Computed properties of Ga6P3AsSb2 (P3m1)

The starting structure is that of GaP (F-43m), with 1/6 of the P replaced by As and 1/3 of the P replaced by Sb in one ordered arrangement.

The geometry is from r2SCAN (our DFT code, 500 eV cutoff) under symmetry constraints. Single-point runs followed with the hybrid HSE06 (VASP).

Computing times, on virtual CPUs of a shared AMD EPYC server
Method | k-points | One run
r2SCAN (our DFT code) | 7×7×1 | 50 s on 1 CPU
r2SCAN+SOC (our DFT code) | 7×7×1 | 65 s on 2 CPUs
HSE06 (VASP) | 4×4×1 | not given
r2SCAN0 (VASP) | 4×4×1 | not given
One run is the wall time to compute the 12-atom cell from scratch, at fixed geometry with those k-points, plus any analysis of its bands, orbitals and charges, which differs between methods.

Spin-orbit coupling is left out of the properties listed below, though the crystal holds Sb. The formation energy's elemental references include orthorhombic P. For the thermal conductivity, force constants were fitted to randomly displaced supercells, with k-meshes of their own, for the phonons' Boltzmann equation with three-phonon, four-phonon and isotope scattering. The crystal is perfect, ordered and at its 0 K volume, and conduction and scattering by electrons are left out. With r2SCAN or PBEsol, half of about 90 measured crystals came within a fifth and nine in ten within a factor of 2, not counting the softest and most anharmonic, for which no value is given. Where a gap was too narrow for Born charges, long-range dipole forces are left out, which in tests changed a value by up to about 10%. A random alloy can conduct several times less than an ordered one, and tens of times less if its masses differ widely. A learned potential lacks long-range dipole forces, and is typically 10 to 25% from DFT.

Trigonal, P3m1 (No. 156), with a = 4.043 Å, c = 19.848 Å
P 1b (1/3, 2/3, 0.3027), 1c (2/3, 1/3, 0.4583), 1a (0, 0, 0.6139)
Ga 1a (0, 0, 0.9988), 1b (1/3, 2/3, 0.1844), 1c (2/3, 1/3, 0.3390), 1a (0, 0, 0.4946), 1b (1/3, 2/3, 0.6498), 1c (2/3, 1/3, 0.8352)
As 1c (2/3, 1/3, 0.9582)
Sb 1a (0, 0, 0.1319), 1b (1/3, 2/3, 0.7832)

Property | Method and value
Band gap (eV) | r2SCAN gives 0.00, HSE06 gives 0.34
Formation energy (eV/atom) | r2SCAN gives −0.343
Volume per atom (Å³) | r2SCAN gives 23.41
Mean lattice thermal conductivity at 300 K (W/(m K)) | r2SCAN gives 20.3

It has no band gap in r2SCAN. r2SCAN0 typically makes a semiconductor's gap 0.7 eV too wide. The hybrid r2SCAN0 in the program VASP disagrees on the band gap, giving 1.20 eV. The machine-learned potential PET-OMAD-S disagrees on the mean lattice thermal conductivity at 300 K, giving 13.8 W/(m K).

At 0 K, r2SCAN finds no imaginary vibration at the zone centre.